Relaxed structures: Pb4SSe2Te

The Se and Te atoms of Pb4SSe2Te were arranged in different patterns on the sites that they share. All patterns used one cell of 16 atoms with 6 of these sites, and the atoms and the lattice relaxed.

Pb4SSe2Te (F222), relaxed in PBEsol (GPAW):
{"group": "F222", "cell": {"a": 8.689, "b": 8.692, "c": 12.26}, "sites": [["Pb", "8g", 0, 0, 0.2422], ["Pb", "8h", 0.25, 0.25, 0.5076], ["S", "4d", 0.25, 0.25, 0.75], ["Se", "4a", 0, 0, 0], ["Se", "4c", 0.25, 0.25, 0.25], ["Te", "4b", 0, 0, 0.5]]}

Pb4SSe2Te (F222), relaxed in LDA (VASP):
{"group": "F222", "cell": {"a": 8.633, "b": 8.636, "c": 12.181}, "sites": [["Pb", "8g", 0, 0, 0.242], ["Pb", "8h", 0.25, 0.25, 0.5074], ["S", "4d", 0.25, 0.25, 0.75], ["Se", "4a", 0, 0, 0], ["Se", "4c", 0.25, 0.25, 0.25], ["Te", "4b", 0, 0, 0.5]]}

Pb4SSe2Te (Fmmm), relaxed in r2SCAN (VASP):
{"group": "Fmmm", "cell": {"a": 8.832, "b": 8.833, "c": 12.405}, "sites": [["Pb", "8e", 0.25, 0.25, 0], ["Pb", "8i", 0, 0, 0.2646], ["S", "4b", 0, 0, 0.5], ["Se", "8f", 0.25, 0.25, 0.25], ["Te", "4a", 0, 0, 0]]}

Pb4SSe2Te (Fmmm), relaxed in PBEsol (GPAW):
{"group": "Fmmm", "cell": {"a": 8.696, "b": 8.7, "c": 12.229}, "sites": [["Pb", "8e", 0.25, 0.25, 0], ["Pb", "8i", 0, 0, 0.2643], ["S", "4b", 0, 0, 0.5], ["Se", "8f", 0.25, 0.25, 0.25], ["Te", "4a", 0, 0, 0]]}

Pb4SSe2Te (Cmme), unstable to distortion according to a learned potential, relaxed in PBEsol (GPAW):
{"group": "Cmme", "cell": {"a": 8.674, "b": 12.294, "c": 8.672}, "sites": [["Pb", "4e", 0.25, 0.25, 0], ["Pb", "4f", 0.25, 0.25, 0.5], ["Pb", "8m", 0, 0.0076, 0.7624], ["S", "4g", 0, 0.25, 0.7521], ["Se", "4a", 0.25, 0, 0], ["Se", "4g", 0, 0.25, 0.249], ["Te", "4b", 0.25, 0, 0.5]]}

Pb4SSe2Te (Cccm), unstable to distortion according to a learned potential, relaxed in PBEsol (GPAW):
{"group": "Cccm", "cell": {"a": 8.675, "b": 12.272, "c": 8.673}, "sites": [["Pb", "8h", 0, 0.2449, 0.25], ["Pb", "8l", 0.2392, 0.0076, 0.5], ["S", "4f", 0.25, 0.25, 0.5], ["Se", "4a", 0, 0, 0.25], ["Se", "4e", 0.25, 0.25, 0], ["Te", "4b", 0, 0.5, 0.25]]}

Pb4SSe2Te (Cccm), unstable to distortion according to a learned potential, relaxed in LDA (VASP):
{"group": "Cccm", "cell": {"a": 8.615, "b": 12.189, "c": 8.62}, "sites": [["Pb", "8h", 0, 0.2447, 0.25], ["Pb", "8l", 0.2387, 0.0073, 0.5], ["S", "4f", 0.25, 0.25, 0.5], ["Se", "4a", 0, 0, 0.25], ["Se", "4e", 0.25, 0.25, 0], ["Te", "4b", 0, 0.5, 0.25]]}
